Relaxed structures: MnFePtCo

In MnFePtCo, every Fe atom was replaced by Ru or Pd. Each began in the structure of MnFePtCo, and the atoms and the lattice relaxed within its symmetry.

MnFePtCo (P4mm), spin-polarized, relaxed in TPSS (VASP):
{"group": "P4mm", "cell": {"a": 2.895, "c": 6.162}, "sites": [["Co", "1b", 0.5, 0.5, 0.7426], ["Fe", "1a", 0, 0, 0.5273], ["Mn", "1a", 0, 0, 0.9765], ["Pt", "1b", 0.5, 0.5, 0.2536]]}

MnFePtCo (P4mm), spin-polarized, relaxed in PBEsol (SIESTA):
{"group": "P4mm", "cell": {"a": 2.834, "c": 6.299}, "sites": [["Co", "1b", 0.5, 0.5, 0.743], ["Fe", "1a", 0, 0, 0.527], ["Mn", "1a", 0, 0, 0.9766], ["Pt", "1b", 0.5, 0.5, 0.2534]]}

MnRuPtCo (P4mm), spin-polarized, not the ground state, relaxed in PBE (VASP):
{"group": "P4mm", "cell": {"a": 2.72, "c": 7.251}, "sites": [["Co", "1b", 0.5, 0.5, 0.7484], ["Mn", "1a", 0, 0, 0.9797], ["Pt", "1b", 0.5, 0.5, 0.2473], ["Ru", "1a", 0, 0, 0.5246]]}

MnRuPtCo (P4mm), spin-polarized, not the ground state, relaxed in PBEsol (SIESTA):
{"group": "P4mm", "cell": {"a": 2.674, "c": 7.182}, "sites": [["Co", "1b", 0.5, 0.5, 0.7505], ["Mn", "1a", 0, 0, 0.9797], ["Pt", "1b", 0.5, 0.5, 0.2458], ["Ru", "1a", 0, 0, 0.524]]}

MnPdPtCo (P4mm), spin-polarized, relaxed in TPSS (VASP):
{"group": "P4mm", "cell": {"a": 2.884, "c": 6.534}, "sites": [["Co", "1b", 0.5, 0.5, 0.7695], ["Mn", "1a", 0, 0, 0.9787], ["Pd", "1a", 0, 0, 0.5262], ["Pt", "1b", 0.5, 0.5, 0.2257]]}

MnPdPtCo (P4mm), spin-polarized, relaxed in PBEsol (SIESTA) (doubtful: it relaxed to a cell whose proportions differ from the given one's by over 8%):
{"group": "P4mm", "cell": {"a": 2.724, "c": 7.139}, "sites": [["Co", "1b", 0.5, 0.5, 0.7611], ["Mn", "1a", 0, 0, 0.982], ["Pd", "1a", 0, 0, 0.5219], ["Pt", "1b", 0.5, 0.5, 0.2351]]}

MnRuPtCo (P4mm), held on the lattice of MnFePtCo, spin-polarized, relaxed in PBE (VASP):
{"group": "P4mm", "cell": {"a": 2.894, "c": 6.305}, "sites": [["Co", "1b", 0.5, 0.5, 0.761], ["Mn", "1a", 0, 0, 0.9776], ["Pt", "1b", 0.5, 0.5, 0.2337], ["Ru", "1a", 0, 0, 0.5277]]}

MnRuPtCo (P4mm), held on the lattice of MnFePtCo, spin-polarized, relaxed in PBEsol (SIESTA):
{"group": "P4mm", "cell": {"a": 2.834, "c": 6.298}, "sites": [["Co", "1b", 0.5, 0.5, 0.7627], ["Mn", "1a", 0, 0, 0.9757], ["Pt", "1b", 0.5, 0.5, 0.2336], ["Ru", "1a", 0, 0, 0.528]]}
